Relaxed structures: KCoO2

Biaxial strain was applied to KCoO2 in the (001) plane. Positive strain is tensile. The atoms and the rest of the lattice relaxed, so that the only stress is the imposed one.

KCoO2 (Cmme), +1% biaxial strain in the (001) plane, spin-polarized, relaxed in LDA:
{"group": "Cmme", "cell": {"a": 5.267, "b": 5.269, "c": 7.662}, "sites": [["Co", "4g", 0, 0.25, 0.911], ["K", "4g", 0, 0.25, 0.3411], ["O", "4a", 0.25, 0, 0], ["O", "4g", 0, 0.25, 0.6861]]}

KCoO2 (Cmme), +2% biaxial strain in the (001) plane, spin-polarized, relaxed in LDA:
{"group": "Cmme", "cell": {"a": 5.319, "b": 5.322, "c": 7.604}, "sites": [["Co", "4g", 0, 0.25, 0.912], ["K", "4g", 0, 0.25, 0.3394], ["O", "4a", 0.25, 0, 0], ["O", "4g", 0, 0.25, 0.6856]]}

KCoO2 (Cmme), +3% biaxial strain in the (001) plane, spin-polarized, relaxed in LDA:
{"group": "Cmme", "cell": {"a": 5.371, "b": 5.374, "c": 7.551}, "sites": [["Co", "4g", 0, 0.25, 0.9129], ["K", "4g", 0, 0.25, 0.3379], ["O", "4a", 0.25, 0, 0], ["O", "4g", 0, 0.25, 0.6851]]}

KCoO2 (Cmme), +3% biaxial strain in the (001) plane, other dimensions held, spin-polarized, relaxed in LDA:
{"group": "Cmme", "cell": {"a": 5.371, "b": 5.374, "c": 7.726}, "sites": [["Co", "4g", 0, 0.25, 0.9133], ["K", "4g", 0, 0.25, 0.3388], ["O", "4a", 0.25, 0, 0], ["O", "4g", 0, 0.25, 0.69]]}
